Relaxed structures: Sn4S7Se

In Sn4S7Se, every Sn atom was replaced by Ge or Hf. Each began in the structure of Sn4S7Se, and the atoms and the lattice relaxed within its symmetry.

Ge4S7Se (R3m), held on the lattice of Sn4S7Se, relaxed in PBE (GPAW):
{"group": "R3m", "cell": {"a": 7.522, "c": 18.198}, "sites": [["Ge", "3a", 0, 0, 0.3734], ["Ge", "9b", 0.1696, 0.3391, 0.2083], ["S", "3a", 0, 0, 0.616], ["S", "9b", 0.0308, 0.5154, 0.1299], ["S", "9b", 0.1822, 0.3645, 0.956], ["Se", "3a", 0, 0, 0.128]]}
